Relaxed structures: NaBa2RuO6

Films of NaBa2RuO6 with (110) faces were cut to different thicknesses. Each has the bulk's composition, and bare surfaces. The in-plane lattice was held at the bulk's, and all atoms relaxed.

NaBa2RuO6 (Fm-3m), spin-polarized, relaxed in r2SCAN:
{"group": "Fm-3m", "cell": {"a": 8.248}, "sites": [["Ba", "8c", 0.25, 0.25, 0.25], ["Na", "4a", 0, 0, 0], ["O", "24e", 0, 0, 0.2724], ["Ru", "4b", 0, 0, 0.5]]}

NaBa2RuO6 (Fm-3m), spin-polarized, relaxed in PBEsol:
{"group": "Fm-3m", "cell": {"a": 8.186}, "sites": [["Ba", "8c", 0.25, 0.25, 0.25], ["Na", "4a", 0, 0, 0], ["O", "24e", 0, 0, 0.2712], ["Ru", "4b", 0, 0, 0.5]]}

The (110) surface of NaBa2RuO6 (Fm-3m), 5.8 Å film, spin-polarized, relaxed in r2SCAN:
20
Lattice="5.8323 0 0 0 8.2481 0 0 0 18.5432" pbc="T T F"
O 1.462 0 6.757
O 4.37 0 6.757
Na 2.916 4.124 7.673
Ru 2.916 0 7.758
O 2.916 1.907 7.813
O 2.916 6.341 7.813
Ba 0 1.904 8.089
Ba 0 6.344 8.089
O 1.282 4.124 9.225
O 4.55 4.124 9.225
O 1.634 0 9.318
O 4.198 0 9.318
Ba 2.916 2.22 10.454
Ba 2.916 6.028 10.454
O 0 2.217 10.73
O 0 6.031 10.73
Ru 0 4.124 10.786
Na 0 0 10.87
O 1.454 4.124 11.786
O 4.378 4.124 11.786

The (110) surface of NaBa2RuO6 (Fm-3m), 5.8 Å film, spin-polarized, relaxed in PBEsol:
20
Lattice="5.7886 0 0 0 8.1864 0 0 0 18.5432" pbc="T T F"
O 1.441 0 6.782
O 4.347 0 6.782
Na 2.894 4.093 7.622
Ru 2.894 0 7.796
O 2.894 1.903 7.84
O 2.894 6.283 7.84
Ba 0 1.873 8.115
Ba 0 6.313 8.115
O 1.271 4.093 9.198
O 4.517 4.093 9.198
O 1.623 0 9.345
O 4.166 0 9.345
Ba 2.894 2.22 10.428
Ba 2.894 5.966 10.428
O 0 2.19 10.703
Ru 0 4.093 10.747
O 0 5.996 10.703
Na 0 0 10.921
O 1.453 4.093 11.761
O 4.336 4.093 11.761

The (110) surface of NaBa2RuO6 (Fm-3m), 8.7 Å film, spin-polarized, relaxed in r2SCAN:
30
Lattice="5.8323 0 0 0 8.2481 0 0 0 21.4376" pbc="T T F"
O 1.465 0 6.61
O 4.367 0 6.61
Ru 2.916 0 7.618
O 2.916 1.887 7.726
O 2.916 6.361 7.726
Na 2.916 4.124 7.844
Ba 0 1.876 8.05
Ba 0 6.372 8.05
O 1.616 0 9.144
O 4.217 0 9.144
O 1.305 4.124 9.343
O 4.528 4.124 9.343
Na 0 0 10.719
Ba 2.916 1.954 10.719
O 0 2.221 10.719
Ru 0 4.124 10.719
O 0 6.027 10.719
Ba 2.916 6.294 10.719
O 1.305 4.124 12.094
O 4.528 4.124 12.094
O 1.616 0 12.294
O 4.217 0 12.294
Ba 0 1.876 13.388
Ba 0 6.372 13.388
Na 2.916 4.124 13.593
O 2.916 1.887 13.712
O 2.916 6.361 13.712
Ru 2.916 0 13.819
O 1.465 0 14.828
O 4.367 0 14.828

The (110) surface of NaBa2RuO6 (Fm-3m), 8.7 Å film, spin-polarized, relaxed in PBEsol:
30
Lattice="5.7886 0 0 0 8.1864 0 0 0 21.4376" pbc="T T F"
O 1.443 0 6.632
O 4.346 0 6.632
Ru 2.894 0 7.65
O 2.894 1.881 7.758
Na 2.894 4.093 7.829
O 2.894 6.306 7.758
Ba 0 1.849 8.076
Ba 0 6.337 8.076
O 1.601 0 9.166
O 4.188 0 9.166
O 1.304 4.093 9.351
O 4.485 4.093 9.351
Na 0 0 10.719
Ba 2.894 1.944 10.719
O 0 2.194 10.719
Ru 0 4.093 10.719
O 0 5.993 10.719
Ba 2.894 6.243 10.719
O 1.304 4.093 12.087
O 4.485 4.093 12.087
O 1.601 0 12.271
O 4.188 0 12.271
Ba 0 1.849 13.361
Ba 0 6.337 13.361
Na 2.894 4.093 13.608
O 2.894 1.881 13.68
O 2.894 6.306 13.68
Ru 2.894 0 13.787
O 1.443 0 14.806
O 4.346 0 14.806

The (110) surface of NaBa2RuO6 (Fm-3m), 11.6 Å film, spin-polarized, relaxed in r2SCAN:
40
Lattice="5.8323 0 0 0 8.2481 0 0 0 24.332" pbc="T T F"
O 1.467 0 6.661
O 4.365 0 6.661
Ru 2.916 0 7.678
O 2.916 1.889 7.77
Na 2.916 4.124 7.763
O 2.916 6.359 7.77
Ba 0 1.869 8.052
Ba 0 6.379 8.052
O 1.622 0 9.208
O 4.21 0 9.208
O 1.282 4.124 9.246
O 4.551 4.124 9.246
Ba 2.916 2.015 10.668
O 0 2.227 10.695
Ru 0 4.124 10.662
O 0 6.021 10.695
Ba 2.916 6.233 10.668
Na 0 0 10.817
O 1.361 4.124 11.914
O 4.471 4.124 11.914
O 1.555 0 12.418
O 4.277 0 12.418
Na 2.916 4.124 13.515
O 2.916 1.897 13.637
O 2.916 6.351 13.637
Ru 2.916 0 13.67
Ba 0 2.109 13.664
Ba 0 6.139 13.664
O 1.634 0 15.086
O 4.198 0 15.086
O 1.294 4.124 15.124
O 4.539 4.124 15.124
Ba 2.916 2.255 16.28
Ba 2.916 5.993 16.28
Na 0 0 16.569
O 0 2.235 16.562
O 0 6.013 16.562
Ru 0 4.124 16.654
O 1.449 4.124 17.671
O 4.383 4.124 17.671

The (110) surface of NaBa2RuO6 (Fm-3m), 11.6 Å film, spin-polarized, relaxed in PBEsol:
40
Lattice="5.7886 0 0 0 8.1864 0 0 0 24.332" pbc="T T F"
O 1.45 0 6.697
O 4.339 0 6.697
Ru 2.894 0 7.734
Na 2.894 4.093 7.743
O 2.894 1.883 7.82
O 2.894 6.303 7.82
Ba 0 1.844 8.082
Ba 0 6.343 8.082
O 1.608 0 9.246
O 4.181 0 9.246
O 1.28 4.093 9.239
O 4.509 4.093 9.239
Ru 0 4.093 10.646
Ba 2.894 2.003 10.681
O 0 2.206 10.684
O 0 5.98 10.684
Ba 2.894 6.183 10.681
Na 0 0 10.84
O 1.354 4.093 11.913
O 4.434 4.093 11.913
O 1.54 0 12.419
O 4.249 0 12.419
Na 2.894 4.093 13.492
O 2.894 1.887 13.648
O 2.894 6.299 13.648
Ru 2.894 0 13.687
Ba 0 2.09 13.651
Ba 0 6.096 13.651
O 1.614 0 15.093
O 4.174 0 15.093
O 1.287 4.093 15.086
O 4.502 4.093 15.086
Ba 2.894 2.249 16.25
Ba 2.894 5.937 16.25
O 0 2.21 16.512
O 0 5.976 16.512
Na 0 0 16.589
Ru 0 4.093 16.598
O 1.445 4.093 17.635
O 4.344 4.093 17.635
